Relaxed structures: Rh5Si3

Films of Rh5Si3 with (010) faces were cut to different thicknesses. Each has the bulk's composition, and bare surfaces. The in-plane lattice was held at the bulk's, and all atoms relaxed.

The (010) surface of Rh5Si3 (Pbam), 5.1 Å film, relaxed in r2SCAN (VASP):
8
Lattice="3.8658 0 0 0 5.354 0 0 0 17.3552" pbc="T T F"
Rh 0 3.58 6.571
Si 1.933 4.606 7.376
Rh 1.933 1.671 7.628
Rh 0 0 8.678
Si 0 2.677 8.678
Rh 1.933 3.683 9.727
Si 1.933 0.748 9.979
Rh 0 1.774 10.785

The (010) surface of Rh5Si3 (Pbam), 5.1 Å film, relaxed in PBEsol (VASP):
8
Lattice="3.8947 0 0 0 5.2808 0 0 0 17.3552" pbc="T T F"
Rh 0 3.516 6.572
Si 1.947 4.514 7.391
Rh 1.947 1.65 7.625
Rh 0 0 8.678
Si 0 2.64 8.678
Rh 1.947 3.631 9.73
Si 1.947 0.767 9.964
Rh 0 1.765 10.783

The (010) surface of Rh5Si3 (Pbam), 10.1 Å film, relaxed in r2SCAN (VASP):
16
Lattice="3.8658 0 0 0 5.354 0 0 0 22.4109" pbc="T T F"
Rh 0 3.71 6.594
Si 1.933 4.716 7.36
Rh 1.933 1.716 7.505
Si 0 2.538 8.573
Rh 0 0.072 8.741
Rh 1.933 3.571 9.686
Si 1.933 0.535 10.253
Rh 0 1.881 10.856
Rh 0 4.558 11.555
Si 1.933 3.212 12.158
Rh 1.933 0.894 12.725
Rh 0 2.749 13.67
Si 0 5.215 13.838
Rh 1.933 4.393 14.906
Si 1.933 2.039 15.051
Rh 0 1.033 15.817

The (010) surface of Rh5Si3 (Pbam), 10.1 Å film, relaxed in PBEsol (VASP):
16
Lattice="3.8947 0 0 0 5.2808 0 0 0 22.4109" pbc="T T F"
Rh 0 3.602 6.613
Si 1.947 4.57 7.398
Rh 1.947 1.659 7.629
Si 0 2.55 8.63
Rh 0 0.027 8.77
Rh 1.947 3.549 9.757
Si 1.947 0.661 10.133
Rh 0 1.864 10.882
Rh 0 4.505 11.529
Si 1.947 3.301 12.278
Rh 1.947 0.909 12.654
Rh 0 2.667 13.641
Si 0 5.191 13.781
Rh 1.947 4.299 14.782
Si 1.947 1.93 15.013
Rh 0 0.962 15.798

The (010) surface of Rh5Si3 (Pbam), 15.2 Å film, relaxed in r2SCAN (VASP):
24
Lattice="3.8658 0 0 0 5.354 0 0 0 27.4666" pbc="T T F"
Rh 0 3.652 6.555
Si 1.933 4.655 7.333
Rh 1.933 1.658 7.476
Si 0 2.491 8.54
Rh 0 0.012 8.708
Rh 1.933 3.527 9.653
Si 1.933 0.489 10.22
Rh 0 1.839 10.811
Rh 0 4.487 11.548
Si 1.933 3.175 12.143
Rh 1.933 0.886 12.633
Si 0 0 13.733
Rh 0 2.677 13.733
Rh 1.933 4.468 14.834
Si 1.933 2.179 15.324
Rh 0 0.867 15.918
Rh 0 3.515 16.656
Si 1.933 4.865 17.246
Rh 1.933 1.827 17.813
Rh 0 5.341 18.759
Si 0 2.863 18.927
Rh 1.933 3.696 19.991
Si 1.933 0.699 20.134
Rh 0 1.702 20.912

The (010) surface of Rh5Si3 (Pbam), 15.2 Å film, relaxed in PBEsol (VASP):
24
Lattice="3.8947 0 0 0 5.2808 0 0 0 27.4666" pbc="T T F"
Rh 0 3.557 6.609
Si 1.947 4.531 7.394
Rh 1.947 1.612 7.627
Si 0 2.504 8.627
Rh 0 5.259 8.772
Rh 1.947 3.507 9.75
Si 1.947 0.6 10.161
Rh 0 1.829 10.878
Rh 0 4.45 11.553
Si 1.947 3.225 12.24
Rh 1.947 0.895 12.648
Si 0 0 13.733
Rh 0 2.64 13.733
Rh 1.947 4.386 14.819
Si 1.947 2.055 15.227
Rh 0 0.831 15.914
Rh 0 3.452 16.589
Si 1.947 4.681 17.306
Rh 1.947 1.774 17.717
Rh 0 0.022 18.694
Si 0 2.777 18.84
Rh 1.947 3.669 19.839
Si 1.947 0.75 20.073
Rh 0 1.724 20.858
